Relaxed structures: Ga2Al2As3Sb

A uniaxial stress strained Ga2Al2As3Sb along [010]. Positive strain is tensile. Indices refer to the conventional cell of the ordered crystal (Cmm2). On the cubic axes of the simpler crystal in which Al and Ga aren't told apart, [010] is of the type <110>. The atoms and the rest of the lattice relaxed, so that the only stress is the imposed one.

Ga2Al2As3Sb (Cmm2), relaxed in HSE06 (our DFT code):
{"group": "Cmm2", "cell": {"a": 8.206, "b": 8.213, "c": 5.8}, "sites": [["Al", "4e", 0, 0.2602, 0.0089], ["As", "2b", 0, 0.5, 0.7486], ["As", "4c", 0.25, 0.25, 0.2489], ["Ga", "4d", 0.2431, 0.5, 0.4917], ["Sb", "2a", 0, 0, 0.7522]]}

Ga2Al2As3Sb (Cmm2), relaxed in MN15 (VASP):
{"group": "Cmm2", "cell": {"a": 8.162, "b": 8.17, "c": 5.763}, "sites": [["Al", "4e", 0, 0.2604, 0.0091], ["As", "2b", 0, 0.5, 0.7491], ["As", "4c", 0.25, 0.25, 0.2482], ["Ga", "4d", 0.2431, 0.5, 0.4917], ["Sb", "2a", 0, 0, 0.7529]]}

Ga2Al2As3Sb (Cmm2), +1% uniaxial strain along [010], relaxed in HSE06 (our DFT code):
{"group": "Cmm2", "cell": {"a": 8.204, "b": 8.295, "c": 5.774}, "sites": [["Al", "4e", 0, 0.2603, 0.0082], ["As", "2b", 0, 0.5, 0.749], ["As", "4c", 0.25, 0.25, 0.2494], ["Ga", "4d", 0.2432, 0.5, 0.4911], ["Sb", "2a", 0, 0, 0.7535]]}

Ga2Al2As3Sb (Cmm2), +1% uniaxial strain along [010], relaxed in PBEsol (our DFT code):
{"group": "Cmm2", "cell": {"a": 8.182, "b": 8.27, "c": 5.756}, "sites": [["Al", "4e", 0, 0.261, 0.0084], ["As", "2b", 0, 0.5, 0.7474], ["As", "4c", 0.25, 0.25, 0.2501], ["Ga", "4d", 0.2436, 0.5, 0.4909], ["Sb", "2a", 0, 0, 0.7539]]}

Ga2Al2As3Sb (Cmm2), +1% uniaxial strain along [010], relaxed in r2SCAN (our DFT code):
{"group": "Cmm2", "cell": {"a": 8.195, "b": 8.286, "c": 5.767}, "sites": [["Al", "4e", 0, 0.2606, 0.0084], ["As", "2b", 0, 0.5, 0.7486], ["As", "4c", 0.25, 0.25, 0.2496], ["Ga", "4d", 0.2433, 0.5, 0.491], ["Sb", "2a", 0, 0, 0.7534]]}

Ga2Al2As3Sb (Cmm2), +1% uniaxial strain along [010], relaxed in MN15 (VASP):
{"group": "Cmm2", "cell": {"a": 8.161, "b": 8.251, "c": 5.735}, "sites": [["Al", "4e", 0, 0.2606, 0.0083], ["As", "2b", 0, 0.5, 0.7494], ["As", "4c", 0.25, 0.25, 0.2488], ["Ga", "4d", 0.2434, 0.5, 0.491], ["Sb", "2a", 0, 0, 0.7544]]}

Ga2Al2As3Sb (Cmm2), +2% uniaxial strain along [010], relaxed in HSE06 (our DFT code):
{"group": "Cmm2", "cell": {"a": 8.202, "b": 8.377, "c": 5.749}, "sites": [["Al", "4e", 0, 0.2603, 0.0075], ["As", "2b", 0, 0.5, 0.7495], ["As", "4c", 0.25, 0.25, 0.2499], ["Ga", "4d", 0.2434, 0.5, 0.4904], ["Sb", "2a", 0, 0, 0.7548]]}

Ga2Al2As3Sb (Cmm2), +2% uniaxial strain along [010], relaxed in PBEsol (our DFT code):
{"group": "Cmm2", "cell": {"a": 8.18, "b": 8.352, "c": 5.729}, "sites": [["Al", "4e", 0, 0.2611, 0.0076], ["As", "2b", 0, 0.5, 0.7478], ["As", "4c", 0.25, 0.25, 0.2506], ["Ga", "4d", 0.2438, 0.5, 0.4902], ["Sb", "2a", 0, 0, 0.7553]]}

Ga2Al2As3Sb (Cmm2), +2% uniaxial strain along [010], relaxed in r2SCAN (our DFT code):
{"group": "Cmm2", "cell": {"a": 8.194, "b": 8.368, "c": 5.741}, "sites": [["Al", "4e", 0, 0.2606, 0.0077], ["As", "2b", 0, 0.5, 0.749], ["As", "4c", 0.25, 0.25, 0.2501], ["Ga", "4d", 0.2434, 0.5, 0.4904], ["Sb", "2a", 0, 0, 0.7547]]}

Ga2Al2As3Sb (Cmm2), +2% uniaxial strain along [010], relaxed in MN15 (VASP):
{"group": "Cmm2", "cell": {"a": 8.16, "b": 8.333, "c": 5.706}, "sites": [["Al", "4e", 0, 0.2607, 0.0076], ["As", "2b", 0, 0.5, 0.7498], ["As", "4c", 0.25, 0.25, 0.2493], ["Ga", "4d", 0.2437, 0.5, 0.4903], ["Sb", "2a", 0, 0, 0.7559]]}

Ga2Al2As3Sb (Cmm2), +3% uniaxial strain along [010], relaxed in HSE06 (our DFT code):
{"group": "Cmm2", "cell": {"a": 8.201, "b": 8.459, "c": 5.722}, "sites": [["Al", "4e", 0, 0.2604, 0.0068], ["As", "2b", 0, 0.5, 0.75], ["As", "4c", 0.25, 0.25, 0.2504], ["Ga", "4d", 0.2436, 0.5, 0.4898], ["Sb", "2a", 0, 0, 0.756]]}

Ga2Al2As3Sb (Cmm2), +3% uniaxial strain along [010], relaxed in PBEsol (our DFT code):
{"group": "Cmm2", "cell": {"a": 8.178, "b": 8.434, "c": 5.701}, "sites": [["Al", "4e", 0, 0.2612, 0.0069], ["As", "2b", 0, 0.5, 0.7483], ["As", "4c", 0.25, 0.25, 0.2511], ["Ga", "4d", 0.244, 0.5, 0.4895], ["Sb", "2a", 0, 0, 0.7567]]}

Ga2Al2As3Sb (Cmm2), +3% uniaxial strain along [010], relaxed in r2SCAN (our DFT code):
{"group": "Cmm2", "cell": {"a": 8.193, "b": 8.45, "c": 5.714}, "sites": [["Al", "4e", 0, 0.2607, 0.007], ["As", "2b", 0, 0.5, 0.7495], ["As", "4c", 0.25, 0.25, 0.2505], ["Ga", "4d", 0.2436, 0.5, 0.4898], ["Sb", "2a", 0, 0, 0.7559]]}

Ga2Al2As3Sb (Cmm2), +3% uniaxial strain along [010], relaxed in MN15 (VASP):
{"group": "Cmm2", "cell": {"a": 8.159, "b": 8.415, "c": 5.676}, "sites": [["Al", "4e", 0, 0.2608, 0.0069], ["As", "2b", 0, 0.5, 0.7502], ["As", "4c", 0.25, 0.25, 0.2497], ["Ga", "4d", 0.2439, 0.5, 0.4897], ["Sb", "2a", 0, 0, 0.7573]]}

Ga2Al2As3Sb (Cmm2), +3% uniaxial strain along [010], other dimensions held, relaxed in HSE06 (our DFT code):
{"group": "Cmm2", "cell": {"a": 8.206, "b": 8.459, "c": 5.8}, "sites": [["Al", "4e", 0, 0.2602, 0.0068], ["As", "2b", 0, 0.5, 0.75], ["As", "4c", 0.25, 0.25, 0.2504], ["Ga", "4d", 0.2435, 0.5, 0.4901], ["Sb", "2a", 0, 0, 0.7554]]}

Ga2Al2As3Sb (Cmm2), +3% uniaxial strain along [010], other dimensions held, relaxed in PBEsol (our DFT code):
{"group": "Cmm2", "cell": {"a": 8.184, "b": 8.434, "c": 5.783}, "sites": [["Al", "4e", 0, 0.2609, 0.0069], ["As", "2b", 0, 0.5, 0.7484], ["As", "4c", 0.25, 0.25, 0.2511], ["Ga", "4d", 0.2439, 0.5, 0.4898], ["Sb", "2a", 0, 0, 0.7559]]}

Ga2Al2As3Sb (Cmm2), +3% uniaxial strain along [010], other dimensions held, relaxed in r2SCAN (our DFT code):
{"group": "Cmm2", "cell": {"a": 8.197, "b": 8.45, "c": 5.793}, "sites": [["Al", "4e", 0, 0.2605, 0.007], ["As", "2b", 0, 0.5, 0.7495], ["As", "4c", 0.25, 0.25, 0.2505], ["Ga", "4d", 0.2435, 0.5, 0.4901], ["Sb", "2a", 0, 0, 0.7553]]}

Ga2Al2As3Sb (Cmm2), +3% uniaxial strain along [010], other dimensions held, relaxed in MN15 (VASP):
{"group": "Cmm2", "cell": {"a": 8.162, "b": 8.415, "c": 5.764}, "sites": [["Al", "4e", 0, 0.2606, 0.0069], ["As", "2b", 0, 0.5, 0.7503], ["As", "4c", 0.25, 0.25, 0.2497], ["Ga", "4d", 0.2438, 0.5, 0.49], ["Sb", "2a", 0, 0, 0.7566]]}
